Sr2VReS6 (Fm-3m)

Sr2VReS6 was derived from Sr2VReO6 (Fm-3m; itself made from Sr2CrReO6 by substitution) by replacing O by S.

The geometry is from PBEsol (our DFT code, 420 eV cutoff) under symmetry constraints. Values from AM05 (Quantum ESPRESSO) follow a separate relaxation.

Computing times, on virtual CPUs of a shared Intel Xeon (Granite Rapids) server
Method | k-points | One run
PBEsol (our DFT code) | 6×6×6 | 36 s on 1 CPU
AM05 (Quantum ESPRESSO) | 6×6×6 | not given
r2SCAN (VASP) | 6×6×6 | not given
One run is the wall time to compute the 10-atom cell from scratch, at fixed geometry with those k-points, plus any analysis of its bands, orbitals and charges, which differs between methods.

A machine-learned potential finds that this structure, once disturbed, distorts and gains at least 135 meV per atom. The density of states is a broadened average over interpolated bands, and can be 20% or more from the value at the Fermi level itself. The formation energy's elemental references include the S8 molecule. The spins were started parallel, and another order may lie lower.

The crystal is cubic, Fm-3m (No. 225), with a = 9.296 Å. Its sites are S 24e (0, 0, 0.251); V 4b (0, 0, 1/2); Sr 8c (1/4, 1/4, 1/4); Re 4a (0, 0, 0).

Property | Method and value
Formation energy (eV/atom) | PBEsol gives −1.033, AM05 gives −0.918
Spin moment per atom (μB) | PBEsol gives 0.01, AM05 gives 0.02
Volume per atom (Å³) | PBEsol gives 20.08, AM05 gives 20.10
Bulk modulus (GPa) | PBEsol gives 91
Density of states at E_F (states/eV per atom) | PBEsol gives 0.53, AM05 gives 0.53
Shear modulus (GPa) | PBEsol gives 29
Highest phonon at Γ (cm⁻¹) | PBEsol gives 484

It has no band gap in PBEsol. Local-orbital PBE in the program CP2K has no result, as it didn't converge within the allowed steps. The hybrid HSE06 in our DFT code has no result, as its electronic state failed the program's own checks.

At 0 K, PBEsol finds it unstable, with imaginary vibration at the zone centre (down to 139i cm⁻¹).